Relaxed structures: Rb2IrO2F4

Films of Rb2IrO2F4 with (110) faces were cut to different thicknesses. Each has the bulk's composition, and bare surfaces. Indices refer to the conventional cell of the ordered crystal (C2/m). On the hexagonal axes of the simpler crystal in which O and F aren't told apart, (110) is of the type {10-10}. The in-plane lattice was held at the bulk's, and all atoms relaxed.

Rb2IrO2F4 (C2/m), spin-polarized, relaxed in PBEsol:
{"group": "C2/m", "cell": {"a": 10.166, "b": 6.012, "c": 4.836, "beta": 91.74}, "sites": [["F", "8j", 0.081, 0.2386, 0.7876], ["Ir", "2a", 0, 0, 0], ["O", "4i", 0.1414, 0, 0.2281], ["Rb", "4i", 0.1666, 0.5, 0.2955]]}

Rb2IrO2F4 (C2/m), spin-polarized, relaxed in HSE06:
{"group": "C2/m", "cell": {"a": 10.333, "b": 6.105, "c": 4.939, "beta": 92.38}, "sites": [["F", "8j", 0.0811, 0.2337, 0.7968], ["Ir", "2a", 0, 0, 0], ["O", "4i", 0.1355, 0, 0.2288], ["Rb", "4i", 0.1655, 0.5, 0.3013]]}

The (110) surface of Rb2IrO2F4 (C2/m), 5.2 Å film, spin-polarized, relaxed in r2SCAN:
9
Lattice="4.7858 0.0227 0 -0.1275 5.9311 0 0 0 16.4498" pbc="T T F"
Rb 3.401 0.113 6.637
F 3.702 3.068 6.609
F 1.044 1.608 7.404
O 1.031 4.33 7.468
Ir 0.014 3.077 8.225
O 3.783 1.847 8.982
F 3.77 4.569 9.046
Rb 1.541 0.133 9.813
F 1.113 3.109 9.841

The (110) surface of Rb2IrO2F4 (C2/m), 5.2 Å film, spin-polarized, relaxed in PBEsol:
9
Lattice="4.8358 0.0011 0 -0.1554 5.9031 0 0 0 16.4498" pbc="T T F"
F 3.743 3.037 6.604
Rb 3.44 0.073 6.661
F 1.04 1.609 7.401
O 1.02 4.327 7.48
Ir 0.001 3.062 8.225
O 3.817 1.799 8.97
F 3.797 4.517 9.048
Rb 1.552 0.149 9.788
F 1.094 3.089 9.846

The (110) surface of Rb2IrO2F4 (C2/m), 10.3 Å film, spin-polarized, relaxed in r2SCAN:
18
Lattice="4.7858 0.0227 0 -0.1275 5.9311 0 0 0 21.624" pbc="T T F"
F 3.756 3.068 6.559
Rb 3.396 0.12 6.657
F 1.076 1.61 7.38
O 1.063 4.34 7.447
Ir 0.053 3.075 8.182
O 3.782 1.877 8.943
F 3.785 4.541 9.021
F 1.121 3.108 9.838
Rb 1.508 0.151 9.998
Rb 3.449 3.172 11.625
F 3.836 0.215 11.786
F 1.044 4.713 12.603
O 1.174 1.447 12.681
Ir 0.118 0.225 13.442
F 3.88 1.713 14.244
O 3.766 4.915 14.177
Rb 1.561 3.204 14.967
F 1.2 0.255 15.065

The (110) surface of Rb2IrO2F4 (C2/m), 10.3 Å film, spin-polarized, relaxed in PBEsol:
18
Lattice="4.8358 0.0011 0 -0.1554 5.9031 0 0 0 21.624" pbc="T T F"
F 3.792 3.038 6.567
Rb 3.412 0.097 6.704
F 1.065 1.605 7.38
O 1.06 4.333 7.47
Ir 0.038 3.061 8.186
O 3.825 1.834 8.957
F 3.816 4.497 9.028
F 1.11 3.091 9.838
Rb 1.498 0.161 10.006
Rb 3.496 3.124 11.618
F 3.883 0.194 11.786
F 1.022 4.692 12.596
O 1.168 1.451 12.667
Ir 0.119 0.223 13.438
F 3.929 1.68 14.244
O 3.778 4.855 14.154
Rb 1.582 3.188 14.92
F 1.202 0.247 15.057

The (110) surface of Rb2IrO2F4 (C2/m), 10.3 Å film, spin-polarized, relaxed in HSE06:
18
Lattice="4.9481 -0.0317 0 -0.1995 5.9954 0 0 0 21.624" pbc="T T F"
F 3.911 3.061 6.521
Rb 3.438 0.095 6.64
F 1.02 1.607 7.376
O 1.08 4.314 7.43
Ir 0.025 3.099 8.146
O 3.88 1.889 8.896
F 3.946 4.533 8.956
F 1.074 3.109 9.806
Rb 1.549 0.142 10.017
Rb 3.538 3.16 11.607
F 4.012 0.193 11.818
O 1.206 1.413 12.728
F 0.941 4.764 12.668
Ir 0.113 0.235 13.478
F 4.067 1.695 14.248
O 3.807 4.983 14.194
Rb 1.649 3.207 14.984
F 1.175 0.241 15.103

The (110) surface of Rb2IrO2F4 (C2/m), 15.5 Å film, spin-polarized, relaxed in r2SCAN:
27
Lattice="4.7858 0.0227 0 -0.1275 5.9311 0 0 0 26.7981" pbc="T T F"
F 3.737 3.069 6.549
Rb 3.382 0.12 6.642
F 1.058 1.61 7.365
O 1.044 4.34 7.431
Ir 0.037 3.076 8.17
O 3.766 1.878 8.931
F 3.772 4.542 9.01
F 1.109 3.107 9.822
Rb 1.516 0.149 9.967
Rb 3.441 3.179 11.646
F 3.892 0.221 11.739
F 1.081 4.714 12.579
O 1.209 1.461 12.669
Ir 0.156 0.223 13.399
O 3.761 4.94 14.129
F 3.89 1.687 14.219
F 1.207 0.249 15.059
Rb 1.53 3.221 15.153
Rb 3.582 0.32 16.831
F 3.862 3.293 16.976
F 1.199 1.858 17.788
O 1.205 4.522 17.867
Ir 0.148 3.302 18.628
O 3.926 2.061 19.367
F 3.912 4.79 19.433
Rb 1.716 0.35 20.156
F 1.234 3.331 20.249

The (110) surface of Rb2IrO2F4 (C2/m), 15.5 Å film, spin-polarized, relaxed in PBEsol:
27
Lattice="4.8358 0.0011 0 -0.1554 5.9031 0 0 0 26.7981" pbc="T T F"
F 3.761 3.035 6.568
Rb 3.387 0.093 6.7
F 1.033 1.6 7.381
O 1.031 4.327 7.466
Ir 0.009 3.059 8.187
O 3.794 1.836 8.957
F 3.791 4.497 9.026
F 1.084 3.088 9.833
Rb 1.498 0.158 9.989
F 3.934 0.196 11.748
Rb 3.468 3.135 11.665
F 1.055 4.69 12.578
O 1.208 1.465 12.663
Ir 0.157 0.222 13.399
O 3.786 4.882 14.135
F 3.939 1.658 14.221
F 1.215 0.248 15.05
Rb 1.526 3.212 15.133
Rb 3.651 0.286 16.809
F 3.91 3.26 16.965
F 1.203 1.851 17.772
O 1.2 4.512 17.841
Ir 0.149 3.288 18.612
O 3.963 2.021 19.332
F 3.961 4.748 19.417
Rb 1.763 0.352 20.098
F 1.233 3.312 20.23

The (110) surface of Rb2IrO2F4 (C2/m), 20.7 Å film, spin-polarized, relaxed in r2SCAN:
36
Lattice="4.7858 0.0227 0 -0.1275 5.9311 0 0 0 31.9722" pbc="T T F"
F 3.735 3.068 6.54
Rb 3.379 0.12 6.633
F 1.056 1.609 7.358
O 1.044 4.338 7.421
Ir 0.035 3.075 8.161
O 3.764 1.879 8.922
F 3.77 4.544 8.999
F 1.107 3.108 9.813
Rb 1.514 0.149 9.96
Rb 3.438 3.179 11.637
F 3.885 0.221 11.73
F 1.074 4.713 12.569
O 1.202 1.461 12.658
Ir 0.15 0.224 13.39
O 3.753 4.942 14.118
F 3.886 1.688 14.209
F 1.201 0.249 15.047
Rb 1.54 3.22 15.123
Rb 3.573 0.326 16.85
F 3.911 3.298 16.925
F 1.226 1.858 17.763
O 1.232 4.535 17.854
Ir 0.176 3.3 18.582
O 3.91 2.086 19.315
F 3.911 4.765 19.403
F 1.228 3.326 20.242
Rb 1.674 0.368 20.336
Rb 3.599 3.397 22.012
F 4.006 0.439 22.159
F 1.215 4.934 22.973
O 1.349 1.667 23.05
Ir 0.292 0.449 23.811
F 4.056 1.938 24.614
O 3.941 5.14 24.551
Rb 1.733 3.427 25.339
F 1.377 0.478 25.432

The (110) surface of Rb2IrO2F4 (C2/m), 20.7 Å film, spin-polarized, relaxed in PBEsol:
36
Lattice="4.8358 0.0011 0 -0.1554 5.9031 0 0 0 31.9722" pbc="T T F"
F 3.758 3.035 6.566
Rb 3.381 0.091 6.699
F 1.028 1.597 7.382
O 1.028 4.324 7.467
Ir 0.004 3.057 8.186
O 3.786 1.834 8.954
F 3.785 4.495 9.024
F 1.076 3.085 9.835
Rb 1.489 0.155 9.991
F 3.909 0.196 11.745
Rb 3.447 3.133 11.657
F 1.027 4.686 12.58
O 1.184 1.46 12.661
Ir 0.13 0.22 13.399
O 3.754 4.885 14.131
F 3.914 1.659 14.216
F 1.186 0.244 15.049
Rb 1.527 3.208 15.117
Rb 3.623 0.299 16.856
F 3.964 3.262 16.923
F 1.236 1.848 17.756
O 1.241 4.525 17.841
Ir 0.185 3.285 18.573
O 3.966 2.047 19.311
F 3.968 4.724 19.393
F 1.241 3.31 20.227
Rb 1.703 0.374 20.315
Rb 3.661 3.352 21.982
F 4.075 0.422 22.137
F 1.21 4.915 22.949
O 1.364 1.672 23.018
Ir 0.311 0.449 23.786
O 3.967 5.085 24.505
F 4.122 1.91 24.59
Rb 1.769 3.416 25.274
F 1.392 0.472 25.407

The (110) surface of Rb2IrO2F4 (C2/m), 20.7 Å film, spin-polarized, relaxed in HSE06:
36
Lattice="4.9481 -0.0317 0 -0.1995 5.9954 0 0 0 31.9722" pbc="T T F"
F 3.87 3.051 6.443
Rb 3.404 0.081 6.556
F 0.977 1.596 7.301
O 1.036 4.305 7.354
Ir -0.018 3.088 8.07
O 3.834 1.88 8.819
F 3.902 4.523 8.877
F 1.03 3.097 9.728
Rb 1.531 0.129 9.908
Rb 3.469 3.16 11.563
F 4.034 0.189 11.702
O 1.207 1.415 12.647
F 0.948 4.756 12.563
Ir 0.12 0.218 13.362
O 3.78 4.988 14.071
F 4.043 1.646 14.159
F 1.156 0.215 15.017
Rb 1.567 3.229 15.105
Rb 3.679 0.297 16.868
F 4.09 3.311 16.955
F 1.203 1.88 17.814
O 1.266 4.534 17.901
Ir 0.177 3.34 18.61
O 4.039 2.111 19.325
F 4.098 4.765 19.41
F 1.211 3.337 20.27
Rb 1.777 0.366 20.41
Rb 3.715 3.397 22.064
F 4.216 0.429 22.244
F 1.144 4.998 23.095
O 1.411 1.645 23.153
Ir 0.316 0.469 23.903
O 4.01 5.217 24.618
F 4.268 1.93 24.671
Rb 1.841 3.445 25.416
F 1.376 0.475 25.529
